Crystal record: FeCoAl4O8 (F-43m)

FeCoAl4O8 was built from CuAl2O4 (Fd-3m) by replacing 50% of the Cu by Co in an ordered pattern, then replacing Cu by Cd, then replacing Cd by Fe.

Our DFT code relaxed the cell in r2SCAN, with our DFT code's soft PAW datasets, plane waves to 500 eV, Gaussian smearing of 0.1 eV. That geometry also served for PBEsol+SOC (VASP). A copy was also relaxed with PBEsol (our DFT code).

Computing times, on virtual CPUs of a shared AMD EPYC server
Method | k-points | One run
r2SCAN (our DFT code) | 7×7×7 | 1.8 min on 1 CPU
r2SCAN (VASP) | 7×7×7 | not given
PBEsol (our DFT code) | 7×7×7 | 45 s on 1 CPU
PBEsol+SOC (VASP) | 7×7×7 | not given
revTPSS (VASP) | 7×7×7 | not given
HLE17 (VASP) | 7×7×7 | not given
HSE06 (VASP) | 4×4×4 | not given
PBEsol+DMFT (w2dynamics) | 12×12×12 | not given
One run is the wall time to compute the 14-atom cell from scratch, at fixed geometry with those k-points, plus any analysis of its bands, orbitals and charges, which differs between methods. DMFT's k-points and times are for primitive cells, which can have fewer atoms, and one run covers its bands and all the iterations of its loop.

r2SCAN often misses the gap of magnetic compounds like this one. Bulk FeCoAl4O8 was computed with parallel spins. At its relaxed geometry under PBEsol, the lower of two antiparallel starts ends about 30 meV per magnetic atom lower, so the moment, gap and stability given are not the ground state's.

{"space_group": "F-43m (No. 216)", "abc_angstrom": [8.114, 8.114, 8.114], "angles": [90, 90, 90], "sites": [["O", "16e", 0.1105, 0.1105, 0.1105], ["O", "16e", 0.1401, 0.1401, 0.6401], ["Al", "16e", 0.1251, 0.1251, 0.8749], ["Co", "4c", 0.25, 0.25, 0.25], ["Fe", "4b", 0, 0, 0.5]]}

At 0 K, PBEsol finds no imaginary vibration at the zone centre.

Formation energy (eV/atom): r2SCAN gives −2.709, PBEsol gives −2.415
Spin moment per atom (μB): r2SCAN gives 0.50, PBEsol gives 0.50, PBEsol+SOC gives 0.50
Volume per atom (Å³): r2SCAN gives 9.54, PBEsol gives 9.52
Bulk modulus (GPa): PBEsol gives 204

It has no band gap in r2SCAN, and the states at the Fermi level are mainly Fe d. The hybrid HSE06 in our DFT code has no result, as its electronic state failed the program's own checks. Dynamical mean-field theory (PBEsol+DMFT in w2dynamics; U = 8.1 eV and J = 0.88 eV on Co d; U = 7.2 eV and J = 0.82 eV on Fe d; a static U of 8 eV on O p) describes the paramagnet at 600 K. Such results depend on U and J, and a gap is typically 0.6 eV off. The paramagnet is an insulator, whose states are 92% Co and Fe d just below the gap and 88% just above. It has a gap of about 4.4 eV and unscreened d moments of up to 3.8 μB.